Relaxed structures: MgSiP2

A uniaxial stress strained MgSiP2 along [100]. Positive strain is tensile. The atoms and the rest of the lattice relaxed, so that the only stress is the imposed one.

MgSiP2 (I-42d), relaxed in PBEsol+D3(BJ) (GPAW):
{"group": "I-42d", "cell": {"a": 5.71, "c": 9.898}, "sites": [["Mg", "4a", 0, 0, 0], ["P", "8d", 0.2089, 0.75, 0.625], ["Si", "4b", 0, 0, 0.5]]}

MgSiP2 (I-42d), relaxed in rSCAN (VASP):
{"group": "I-42d", "cell": {"a": 5.706, "c": 10.184}, "sites": [["Mg", "4a", 0, 0, 0], ["P", "8d", 0.2074, 0.75, 0.625], ["Si", "4b", 0, 0, 0.5]]}

MgSiP2 (I-42d), -0.5% uniaxial strain along [100], relaxed in HSE06 (VASP):
{"group": "I2_12_12_1", "cell": {"a": 5.682, "b": 5.713, "c": 10.202}, "sites": [["Mg", "4c", 0, 0.25, 0.6248], ["P", "4a", 0.2073, 0, 0.25], ["P", "4b", 0.25, 0.4568, 0], ["Si", "4c", 0, 0.25, 0.1251]]}

MgSiP2 (I-42d), -0.5% uniaxial strain along [100], relaxed in PBEsol (VASP):
{"group": "I2_12_12_1", "cell": {"a": 5.706, "b": 5.735, "c": 10.118}, "sites": [["Mg", "4c", 0, 0.25, 0.6248], ["P", "4a", 0.2078, 0, 0.25], ["P", "4b", 0.25, 0.4574, 0], ["Si", "4c", 0, 0.25, 0.1251]]}

MgSiP2 (I-42d), -0.5% uniaxial strain along [100], relaxed in r2SCAN (VASP):
{"group": "I2_12_12_1", "cell": {"a": 5.685, "b": 5.715, "c": 10.219}, "sites": [["Mg", "4c", 0, 0.25, 0.6248], ["P", "4a", 0.2077, 0, 0.25], ["P", "4b", 0.25, 0.4572, 0], ["Si", "4c", 0, 0.25, 0.1251]]}

MgSiP2 (I-42d), +0.5% uniaxial strain along [100], relaxed in HSE06 (VASP):
{"group": "I2_12_12_1", "cell": {"a": 5.709, "b": 5.739, "c": 10.131}, "sites": [["Mg", "4c", 0, 0.25, 0.6248], ["P", "4a", 0.2069, 0.5, 0.25], ["P", "4b", 0.25, 0.0436, 0], ["Si", "4c", 0, 0.25, 0.1251]]}

MgSiP2 (I-42d), +0.5% uniaxial strain along [100], relaxed in PBEsol (VASP):
{"group": "I2_12_12_1", "cell": {"a": 5.735, "b": 5.763, "c": 10.034}, "sites": [["Mg", "4c", 0, 0.25, 0.6248], ["P", "4a", 0.2075, 0.5, 0.25], ["P", "4b", 0.25, 0.043, 0], ["Si", "4c", 0, 0.25, 0.1251]]}

MgSiP2 (I-42d), +0.5% uniaxial strain along [100], relaxed in r2SCAN (VASP):
{"group": "I2_12_12_1", "cell": {"a": 5.712, "b": 5.742, "c": 10.148}, "sites": [["Mg", "4c", 0, 0.25, 0.6248], ["P", "4a", 0.2073, 0.5, 0.25], ["P", "4b", 0.25, 0.0432, 0], ["Si", "4c", 0, 0.25, 0.1251]]}

MgSiP2 (I-42d), +1% uniaxial strain along [100], relaxed in HSE06 (VASP):
{"group": "I2_12_12_1", "cell": {"a": 5.708, "b": 5.768, "c": 10.094}, "sites": [["Mg", "4c", 0, 0.25, 0.6246], ["P", "4a", 0.2069, 0.5, 0.25], ["P", "4b", 0.25, 0.044, 0], ["Si", "4c", 0, 0.25, 0.1253]]}

MgSiP2 (I-42d), +1% uniaxial strain along [100], relaxed in PBEsol (VASP):
{"group": "I2_12_12_1", "cell": {"a": 5.736, "b": 5.792, "c": 9.991}, "sites": [["Mg", "4c", 0, 0.25, 0.6245], ["P", "4a", 0.2075, 0.5, 0.25], ["P", "4b", 0.25, 0.0434, 0], ["Si", "4c", 0, 0.25, 0.1253]]}

MgSiP2 (I-42d), +1% uniaxial strain along [100], relaxed in PBEsol+D3(BJ) (GPAW):
{"group": "I2_12_12_1", "cell": {"a": 5.716, "b": 5.768, "c": 9.798}, "sites": [["Mg", "4c", 0, 0.25, 0.6245], ["P", "4a", 0.2089, 0.5, 0.25], ["P", "4b", 0.25, 0.042, 0], ["Si", "4c", 0, 0.25, 0.1253]]}

MgSiP2 (I-42d), +1% uniaxial strain along [100], relaxed in rSCAN (VASP):
{"group": "I2_12_12_1", "cell": {"a": 5.703, "b": 5.763, "c": 10.113}, "sites": [["Mg", "4c", 0, 0.25, 0.6246], ["P", "4a", 0.2075, 0.5, 0.25], ["P", "4b", 0.25, 0.0434, 0], ["Si", "4c", 0, 0.25, 0.1253]]}

MgSiP2 (I-42d), +1% uniaxial strain along [100], other dimensions held, relaxed in HSE06 (VASP):
{"group": "I2_12_12_1", "cell": {"a": 5.711, "b": 5.768, "c": 10.167}, "sites": [["Mg", "4c", 0, 0.25, 0.6246], ["P", "4a", 0.2067, 0.5, 0.25], ["P", "4b", 0.25, 0.0441, 0], ["Si", "4c", 0, 0.25, 0.1252]]}

MgSiP2 (I-42d), +1% uniaxial strain along [100], other dimensions held, relaxed in PBEsol (VASP):
{"group": "I2_12_12_1", "cell": {"a": 5.735, "b": 5.792, "c": 10.076}, "sites": [["Mg", "4c", 0, 0.25, 0.6245], ["P", "4a", 0.2073, 0.5, 0.25], ["P", "4b", 0.25, 0.0436, 0], ["Si", "4c", 0, 0.25, 0.1253]]}

MgSiP2 (I-42d), +1% uniaxial strain along [100], other dimensions held, relaxed in r2SCAN (VASP):
{"group": "I2_12_12_1", "cell": {"a": 5.713, "b": 5.77, "c": 10.184}, "sites": [["Mg", "4c", 0, 0.25, 0.6246], ["P", "4a", 0.2071, 0.5, 0.25], ["P", "4b", 0.25, 0.0437, 0], ["Si", "4c", 0, 0.25, 0.1252]]}
